Relaxed structures: Pt4Si3Ge

In Pt4Si3Ge, every Pt atom was replaced by Pd or Hf. Each began in the structure of Pt4Si3Ge, and the atoms and the lattice relaxed within its symmetry.

Pt4Si3Ge (Pm), relaxed in MS-B86bl (VASP):
{"group": "Pm", "cell": {"a": 5.619, "b": 3.634, "c": 5.964, "beta": 90.19}, "sites": [["Ge", "1a", 0.8151, 0, 0.4106], ["Pt", "1a", 0.0053, 0, 0.8083], ["Pt", "1a", 0.4985, 0, 0.7029], ["Pt", "1b", 0.0061, 0.5, 0.182], ["Pt", "1b", 0.4925, 0.5, 0.307], ["Si", "1a", 0.3201, 0, 0.086], ["Si", "1b", 0.1804, 0.5, 0.5861], ["Si", "1b", 0.682, 0.5, 0.917]]}

Pt4Si3Ge (Pm), relaxed in optB88-vdW (CP2K):
{"group": "Pm", "cell": {"a": 5.775, "b": 3.674, "c": 6.057, "beta": 90.18}, "sites": [["Ge", "1a", 0.8143, 0, 0.4101], ["Pt", "1a", 0.0138, 0, 0.8037], ["Pt", "1a", 0.5063, 0, 0.7095], ["Pt", "1b", 0.4835, 0.5, 0.3051], ["Pt", "1b", 0.9995, 0.5, 0.1799], ["Si", "1a", 0.315, 0, 0.0867], ["Si", "1b", 0.184, 0.5, 0.587], ["Si", "1b", 0.6836, 0.5, 0.9179]]}

Pd4Si3Ge (Pm), relaxed in r2SCAN+SOC (our DFT code):
{"group": "Pm", "cell": {"a": 5.611, "b": 3.495, "c": 6.162, "beta": 90.06}, "sites": [["Ge", "1a", 0.8229, 0, 0.4243], ["Pd", "1a", 0.4933, 0, 0.6976], ["Pd", "1a", 0.9993, 0, 0.8117], ["Pd", "1b", 0.0082, 0.5, 0.183], ["Pd", "1b", 0.4953, 0.5, 0.3055], ["Si", "1a", 0.322, 0, 0.0736], ["Si", "1b", 0.1802, 0.5, 0.5768], ["Si", "1b", 0.6786, 0.5, 0.9275]]}

Pd4Si3Ge (Pm), relaxed in HSE06 (our DFT code):
{"group": "Pm", "cell": {"a": 5.698, "b": 3.361, "c": 6.247, "beta": 90.01}, "sites": [["Ge", "1a", 0.8204, 0, 0.4297], ["Pd", "1a", 0.4932, 0, 0.6988], ["Pd", "1a", 0, 0, 0.8102], ["Pd", "1b", 0.0088, 0.5, 0.184], ["Pd", "1b", 0.4943, 0.5, 0.3043], ["Si", "1a", 0.3202, 0, 0.0684], ["Si", "1b", 0.182, 0.5, 0.5719], ["Si", "1b", 0.6812, 0.5, 0.9327]]}

Hf4Si3Ge (Pmm2), relaxed in PBEsol (our DFT code):
{"group": "Pmm2", "cell": {"a": 3.708, "b": 6.634, "c": 6.392}, "sites": [["Ge", "1b", 0, 0.5, 0.5846], ["Hf", "2g", 0, 0.249, 0.2483], ["Hf", "2h", 0.5, 0.2471, 0.7517], ["Si", "1a", 0, 0, 0.9164], ["Si", "1c", 0.5, 0, 0.4156], ["Si", "1d", 0.5, 0.5, 0.0834]]}

Hf4Si3Ge (Pmm2), relaxed in r2SCAN+SOC (our DFT code):
{"group": "Pmm2", "cell": {"a": 3.759, "b": 6.602, "c": 6.502}, "sites": [["Ge", "1b", 0, 0.5, 0.5838], ["Hf", "2g", 0, 0.2492, 0.2484], ["Hf", "2h", 0.5, 0.2478, 0.7517], ["Si", "1a", 0, 0, 0.9167], ["Si", "1c", 0.5, 0, 0.4163], ["Si", "1d", 0.5, 0.5, 0.0832]]}

Hf4Si3Ge (Pmm2), relaxed in MS-B86bl (VASP):
{"group": "Pmm2", "cell": {"a": 3.75, "b": 6.644, "c": 6.444}, "sites": [["Ge", "1b", 0, 0.5, 0.586], ["Hf", "2g", 0, 0.2492, 0.2486], ["Hf", "2h", 0.5, 0.2471, 0.7512], ["Si", "1a", 0, 0, 0.9159], ["Si", "1c", 0.5, 0, 0.415], ["Si", "1d", 0.5, 0.5, 0.0835]]}

Hf4Si3Ge (Pmm2), relaxed in HSE06 (our DFT code):
{"group": "Pmm2", "cell": {"a": 3.766, "b": 6.626, "c": 6.489}, "sites": [["Ge", "1b", 0, 0.5, 0.5842], ["Hf", "2g", 0, 0.2491, 0.2483], ["Hf", "2h", 0.5, 0.2477, 0.7518], ["Si", "1a", 0, 0, 0.9163], ["Si", "1c", 0.5, 0, 0.416], ["Si", "1d", 0.5, 0.5, 0.0835]]}

Hf4Si3Ge (Pmm2), relaxed in optB88-vdW (CP2K):
{"group": "Pmm2", "cell": {"a": 3.775, "b": 6.627, "c": 6.523}, "sites": [["Ge", "1b", 0, 0.5, 0.5835], ["Hf", "2g", 0, 0.248, 0.2468], ["Hf", "2h", 0.5, 0.2464, 0.7532], ["Si", "1a", 0, 0, 0.9159], ["Si", "1c", 0.5, 0, 0.4168], ["Si", "1d", 0.5, 0.5, 0.0836]]}

Hf4Si3Ge (Pm), held on the lattice of Pt4Si3Ge, relaxed in r2SCAN (our DFT code):
{"group": "Pm", "cell": {"a": 5.665, "b": 3.626, "c": 6.008, "beta": 90.19}, "sites": [["Ge", "1a", 0.9574, 0, 0.3695], ["Hf", "1a", 0.3505, 0, 0.634], ["Hf", "1a", 0.8493, 0, 0.8711], ["Hf", "1b", 0.1507, 0.5, 0.1159], ["Hf", "1b", 0.6434, 0.5, 0.3778], ["Si", "1a", 0.4575, 0, 0.1211], ["Si", "1b", 0.0458, 0.5, 0.6328], ["Si", "1b", 0.5453, 0.5, 0.8779]]}

Hf4Si3Ge (Pm), held on the lattice of Pt4Si3Ge, relaxed in PBEsol (our DFT code):
{"group": "Pm", "cell": {"a": 5.629, "b": 3.623, "c": 5.972, "beta": 90.18}, "sites": [["Ge", "1a", 0.9568, 0, 0.3681], ["Hf", "1a", 0.352, 0, 0.6327], ["Hf", "1a", 0.851, 0, 0.8724], ["Hf", "1b", 0.1494, 0.5, 0.1157], ["Hf", "1b", 0.6418, 0.5, 0.3784], ["Si", "1a", 0.457, 0, 0.1231], ["Si", "1b", 0.0461, 0.5, 0.6334], ["Si", "1b", 0.5459, 0.5, 0.8761]]}

Hf4Si3Ge (Pm), held on the lattice of Pt4Si3Ge, relaxed in r2SCAN+SOC (our DFT code):
{"group": "Pm", "cell": {"a": 5.656, "b": 3.631, "c": 5.994, "beta": 90.2}, "sites": [["Ge", "1a", 0.9573, 0, 0.3691], ["Hf", "1a", 0.3503, 0, 0.6343], ["Hf", "1a", 0.8492, 0, 0.8711], ["Hf", "1b", 0.151, 0.5, 0.1158], ["Hf", "1b", 0.6434, 0.5, 0.3778], ["Si", "1a", 0.4574, 0, 0.1214], ["Si", "1b", 0.0458, 0.5, 0.6329], ["Si", "1b", 0.5455, 0.5, 0.8775]]}

Hf4Si3Ge (Pm), held on the lattice of Pt4Si3Ge, relaxed in HSE06 (our DFT code):
{"group": "Pm", "cell": {"a": 5.655, "b": 3.618, "c": 5.968, "beta": 90.17}, "sites": [["Ge", "1a", 0.9578, 0, 0.3686], ["Hf", "1a", 0.3499, 0, 0.6336], ["Hf", "1a", 0.8483, 0, 0.8716], ["Hf", "1b", 0.1516, 0.5, 0.1161], ["Hf", "1b", 0.6446, 0.5, 0.3767], ["Si", "1a", 0.4571, 0, 0.1229], ["Si", "1b", 0.0458, 0.5, 0.634], ["Si", "1b", 0.5449, 0.5, 0.8765]]}
